Relaxed structures: AgGaSe2

In AgGaSe2, one Se atom in 16 was replaced by Br, Te or I. All runs used one cell of 32 atoms, in which the atoms and the lattice relaxed.

Br substituting for Se in AgGaSe2 (I-42d), 1 in 16, relaxed in r2SCAN:
32
Lattice="6.0423 -6.01 -0.0459 -6.0423 -6.01 0.0459 0.0865 -6.01 -11.1912" pbc="T T T"
Ag 0.085 -5.999 -11.147
Se 1.813 -13.558 -9.838
Se 4.406 -10.545 -9.801
Se -1.484 -10.442 -9.841
Se 1.842 -7.51 -9.848
Ag -0.037 -14.853 -8.533
Ga -2.763 -12.027 -8.53
Ga 3.069 -12.039 -8.421
Ag 0.186 -8.947 -8.381
Br -4.478 -10.816 -6.96
Se 1.565 -10.756 -7.006
Se -1.44 -7.339 -7.025
Se -1.473 -13.349 -6.941
Ga 0.06 -12.039 -5.591
Ag 2.943 -8.947 -5.631
Ag -2.876 -8.843 -5.433
Ga -0.15 -6.017 -5.436
Se -1.277 -10.545 -4.21
Se 1.287 -7.51 -4.164
Se -4.726 -7.548 -4.128
Se -1.429 -4.432 -4.125
Ag 3.045 -5.999 -2.865
Ga 0.028 -9.062 -2.77
Ga -0.019 -3.006 -2.753
Ag -3.007 -6.053 -2.741
Se 1.533 -10.369 -1.378
Se -1.5 -7.767 -1.387
Se 4.543 -7.663 -1.433
Se 1.51 -4.359 -1.442
Ga 3.015 -3.052 -0.051
Ag 0.008 -6.053 -0.034
Ga -2.98 -3.006 -0.022

Br substituting for Se in AgGaSe2 (I-42d), 1 in 16, relaxed in PBEsol:
32
Lattice="5.9443 -5.9221 -0.0424 -5.9443 -5.9221 0.0424 0.0781 -5.9221 -11.2555" pbc="T T T"
Ag 6.015 -11.836 -11.288
Se 1.752 -13.355 -9.886
Se 4.399 -10.378 -9.861
Se -1.444 -10.302 -9.881
Se 1.755 -7.392 -9.905
Ag -0.035 -14.619 -8.56
Ga -2.731 -11.872 -8.567
Ga 3.033 -11.846 -8.472
Ag 0.183 -8.836 -8.44
Se -1.406 -7.278 -7.08
Se -1.469 -13.2 -6.969
Br -4.409 -10.607 -7.003
Se 1.535 -10.56 -7.045
Ag 2.887 -8.836 -5.651
Ga 0.037 -11.846 -5.618
Ag -2.84 -8.697 -5.489
Ga -0.144 -5.95 -5.481
Se -1.329 -10.378 -4.23
Se -4.627 -7.433 -4.162
Se 1.315 -7.392 -4.185
Se -1.43 -4.38 -4.167
Ga 0.008 -8.917 -2.795
Ag -2.965 -5.964 -2.784
Ag 2.999 -5.913 -2.845
Ga -0.006 -2.979 -2.771
Se 1.498 -10.256 -1.412
Se -1.476 -7.587 -1.396
Se 4.468 -7.538 -1.439
Se 1.493 -4.334 -1.423
Ag 0.012 -5.964 -0.009
Ga -2.947 -2.979 -0.022
Ga 2.984 -2.995 -0.04

Te substituting for Se in AgGaSe2 (I-42d), 1 in 16, relaxed in r2SCAN:
32
Lattice="6.0573 -6.0261 -0.0174 -6.0573 -6.0261 0.0174 0.0331 -6.0261 -11.0575" pbc="T T T"
Ag 0.031 -6.057 -11.026
Se 1.768 -13.538 -9.726
Se 4.355 -10.568 -9.712
Se -1.615 -10.547 -9.707
Se 1.778 -7.558 -9.703
Ag -0.043 -14.972 -8.426
Ga -2.927 -12.073 -8.351
Ga 3.044 -12.049 -8.299
Ag 0.044 -9.005 -8.291
Se -1.481 -13.372 -6.905
Se 1.535 -10.742 -6.915
Te -4.522 -10.629 -6.898
Se -1.506 -7.346 -6.908
Ga 0.026 -12.049 -5.532
Ag 3.026 -9.005 -5.54
Ga -0.06 -6.047 -5.462
Ag -2.944 -8.946 -5.387
Se -1.285 -10.568 -4.118
Se 1.292 -7.558 -4.127
Se -4.755 -7.511 -4.087
Se -1.372 -4.521 -4.106
Ag 3.039 -6.057 -2.805
Ga -0.017 -3.02 -2.765
Ga 0.022 -9.075 -2.731
Ag -3.031 -6.038 -2.695
Se -1.51 -7.767 -1.378
Se 4.547 -7.733 -1.395
Se 1.519 -4.343 -1.439
Se 1.518 -10.369 -1.334
Ag 0.011 -6.038 -0.061
Ga -3.003 -3.02 0.009
Ga 3.015 -3.049 -0.042

Te substituting for Se in AgGaSe2 (I-42d), 1 in 16, relaxed in PBEsol:
32
Lattice="5.9574 -5.9321 -0.0151 -5.9574 -5.9321 0.0151 0.0281 -5.9321 -11.1466" pbc="T T T"
Ga -2.927 -8.906 -11.137
Ag 0.025 -5.965 -11.12
Se 1.694 -13.321 -9.803
Se -1.554 -10.381 -9.781
Se 4.324 -10.401 -9.789
Se 1.699 -7.442 -9.779
Ag -0.045 -14.734 -8.487
Ga -2.886 -11.888 -8.419
Ga 2.995 -11.859 -8.363
Ag 0.039 -8.872 -8.358
Se -1.465 -13.204 -6.959
Se 1.507 -10.532 -6.97
Te -4.45 -10.429 -6.955
Se -1.479 -7.272 -6.966
Ga 0.019 -11.859 -5.578
Ag 2.975 -8.872 -5.583
Ga -0.058 -5.956 -5.507
Ag -2.898 -8.802 -5.439
Se -1.31 -10.401 -4.151
Se 1.315 -7.442 -4.161
Se -4.638 -7.389 -4.122
Se -1.39 -4.449 -4.144
Ga 0.021 -8.934 -2.753
Ag 2.989 -5.965 -2.821
Ga -0.017 -2.974 -2.789
Ag -2.98 -5.94 -2.722
Se 1.494 -4.318 -1.45
Se -1.486 -7.603 -1.39
Se 4.472 -7.573 -1.405
Se 1.491 -10.25 -1.344
Ag 0.008 -5.94 -0.057
Ga 2.964 -3.002 -0.041

I substituting for Se in AgGaSe2 (I-42d), 1 in 16, relaxed in r2SCAN:
32
Lattice="6.0595 -6.0303 -0.0499 -6.0595 -6.0303 0.0499 0.0939 -6.0303 -11.237" pbc="T T T"
Ag 6.128 -12.058 -11.253
Se 1.835 -13.572 -9.909
Se 4.425 -10.57 -9.863
Se -1.479 -10.478 -9.874
Se 1.848 -7.555 -9.922
Ag -0.053 -14.843 -8.634
Ga -2.703 -12.147 -8.628
Ga 3.088 -12.065 -8.464
Ag 0.209 -8.981 -8.41
Se -1.442 -7.379 -7.062
Se -1.47 -13.409 -6.959
I -4.486 -10.76 -6.986
Se 1.574 -10.796 -7.036
Ag 2.939 -8.981 -5.661
Ga 0.059 -12.065 -5.607
Ag -2.86 -8.812 -5.387
Ga -0.21 -6.117 -5.393
Se -1.278 -10.57 -4.208
Se 1.299 -7.555 -4.149
Se -4.748 -7.542 -4.112
Se -1.433 -4.448 -4.147
Ag 3.079 -6.028 -2.868
Ga 0.031 -9.108 -2.759
Ga -0.01 -3.021 -2.767
Ag -2.999 -6.06 -2.735
Se 1.519 -4.385 -1.463
Se 1.534 -10.415 -1.372
Se -1.503 -7.799 -1.392
Se 4.556 -7.714 -1.442
Ga 3.022 -3.078 -0.075
Ag -0.007 -6.06 -0.049
Ga -2.997 -3.021 -0.017

I substituting for Se in AgGaSe2 (I-42d), 1 in 16, relaxed in PBEsol:
32
Lattice="5.9564 -5.9399 -0.046 -5.9564 -5.9399 0.046 0.0844 -5.9399 -11.3062" pbc="T T T"
Ag 6.01 -11.875 -11.336
Se 1.759 -13.36 -9.961
Se 1.757 -7.437 -9.981
Se 4.4 -10.399 -9.923
Se -1.436 -10.32 -9.924
Ga -2.663 -11.985 -8.677
Ag -0.034 -14.636 -8.641
Ga 3.043 -11.873 -8.516
Ag 0.201 -8.859 -8.467
Se 1.542 -10.595 -7.078
Se -1.415 -7.315 -7.113
Se -1.458 -13.255 -6.997
I -4.415 -10.578 -7.032
Ag 2.883 -8.859 -5.689
Ga 0.041 -11.873 -5.639
Ag -2.839 -8.696 -5.469
Ga -0.209 -6.045 -5.432
Se -1.316 -10.399 -4.232
Se 1.327 -7.437 -4.174
Se -1.437 -4.38 -4.186
Se -4.632 -7.42 -4.149
Ag 3.03 -5.935 -2.866
Ga 0.019 -8.96 -2.781
Ag -2.948 -5.959 -2.774
Ga 0.004 -2.98 -2.786
Se 1.499 -4.358 -1.454
Se 1.5 -10.298 -1.396
Se -1.479 -7.619 -1.402
Se 4.478 -7.573 -1.448
Ga 2.981 -3.02 -0.068
Ag -0.009 -5.959 -0.03
Ga -2.961 -2.98 -0.017
